Relaxed structures: Nb2Sn3

Films of Nb2Sn3 were cut with (001), (010) or (110) faces. Each has the bulk's composition, and bare surfaces. The in-plane lattice was held at the bulk's, and all atoms relaxed.

The (010) surface of Nb2Sn3 (Cmce), 10.1 Å film, relaxed in r2SCAN:
20
Lattice="7.1417 0 0 0 5.8586 0 0 0 21.9701" pbc="T T F"
Sn 0.291 0 6.36
Sn 3.28 2.929 6.36
Nb 5.356 1.465 7.804
Nb 5.356 4.394 7.804
Sn 2.89 0 8.015
Sn 0.681 2.929 8.015
Nb 0.321 0 9.343
Nb 3.249 2.929 9.343
Sn 5.356 1.465 10.648
Sn 5.356 4.394 10.648
Sn 1.785 1.465 11.322
Sn 1.785 4.394 11.322
Nb 6.82 0 12.627
Nb 3.892 2.929 12.627
Sn 4.252 0 13.955
Sn 6.461 2.929 13.955
Nb 1.785 1.465 14.166
Nb 1.785 4.394 14.166
Sn 6.851 0 15.61
Sn 3.862 2.929 15.61

The (010) surface of Nb2Sn3 (Cmce), 10.1 Å film, relaxed in PBEsol:
20
Lattice="7.0798 0 0 0 5.8234 0 0 0 21.9701" pbc="T T F"
Sn 0.31 0 6.39
Sn 3.23 2.912 6.39
Nb 5.31 1.456 7.829
Nb 5.31 4.368 7.829
Sn 2.869 0 8.084
Sn 0.671 2.912 8.084
Nb 0.302 0 9.356
Nb 3.238 2.912 9.356
Sn 5.31 1.456 10.66
Sn 5.31 4.368 10.66
Sn 1.77 1.456 11.31
Sn 1.77 4.368 11.31
Nb 6.778 0 12.614
Nb 3.842 2.912 12.614
Sn 4.211 0 13.886
Sn 6.408 2.912 13.886
Nb 1.77 1.456 14.141
Nb 1.77 4.368 14.141
Sn 6.77 0 15.58
Sn 3.85 2.912 15.58

The (110) surface of Nb2Sn3 (Cmce), 11.2 Å film, relaxed in r2SCAN:
40
Lattice="7.1417 0 0 0 10.6604 0 0 0 23.9136" pbc="T T F"
Sn 2.22 9.782 6.179
Sn 3.117 4.389 6.691
Sn 0.52 6.113 7.012
Nb 2.002 1.73 7.418
Nb 3.056 7.328 7.569
Sn 6.631 0.671 8.225
Nb 5.251 5.496 8.336
Nb 3.881 10.622 8.368
Sn 5.482 8.301 8.619
Sn 4.232 2.757 8.989
Sn 1.641 9.123 9.139
Sn 0.501 3.82 9.158
Sn 2.962 5.807 9.994
Nb 1.747 1.218 10.104
Nb 0.332 6.704 10.072
Nb 6.686 9.764 10.937
Nb 5.326 4.532 11.021
Sn 4.046 10.583 11.284
Sn 5.238 7.373 11.73
Sn 6.548 1.93 11.775
Sn 2.977 3.054 12.138
Sn 1.667 8.272 12.184
Sn 0.475 5.061 12.63
Nb 1.755 0.452 12.892
Nb 3.115 5.88 12.977
Nb 5.318 3.767 13.81
Nb 3.903 8.941 13.842
Sn 6.532 9.838 13.919
Sn 4.072 1.164 14.755
Sn 5.212 6.521 14.774
Sn 0.661 2.227 14.925
Sn 1.911 7.344 15.294
Nb 0.31 5.023 15.545
Nb 1.681 10.149 15.577
Sn 3.061 4.314 15.689
Nb 6.627 8.317 16.345
Nb 5.573 3.254 16.495
Sn 4.091 9.532 16.901
Sn 6.688 0.595 17.223
Sn 5.791 5.863 17.735

The (110) surface of Nb2Sn3 (Cmce), 11.2 Å film, relaxed in PBEsol:
40
Lattice="7.0798 0 0 0 10.5571 0 0 0 23.9136" pbc="T T F"
Sn 2.159 9.685 6.231
Sn 3.054 4.375 6.757
Sn 0.504 6.117 7.042
Nb 1.992 1.727 7.456
Nb 3.047 7.263 7.597
Sn 6.576 0.666 8.253
Nb 5.217 5.442 8.37
Nb 3.844 10.518 8.38
Sn 5.453 8.232 8.642
Sn 4.215 2.727 9.027
Sn 0.509 3.779 9.17
Sn 1.645 9.016 9.19
Sn 2.935 5.749 10.008
Nb 1.733 1.211 10.11
Nb 0.312 6.622 10.094
Nb 5.281 4.496 11.043
Nb 6.644 9.681 10.952
Sn 4.016 10.482 11.279
Sn 5.181 7.327 11.725
Sn 6.479 1.92 11.775
Sn 2.939 3.016 12.138
Sn 1.642 8.166 12.189
Sn 0.476 5.011 12.635
Nb 1.741 0.44 12.871
Nb 3.104 5.812 12.962
Nb 5.273 3.725 13.804
Nb 3.851 8.871 13.82
Sn 6.475 9.744 13.906
Sn 4.049 1.157 14.743
Sn 5.185 6.477 14.723
Sn 0.675 2.209 14.886
Sn 1.914 7.261 15.272
Nb 0.304 4.975 15.534
Nb 1.677 10.051 15.544
Sn 3.036 4.27 15.661
Nb 6.587 8.23 16.316
Nb 5.532 3.209 16.457
Sn 4.044 9.376 16.872
Sn 6.594 0.561 17.156
Sn 5.699 5.808 17.683
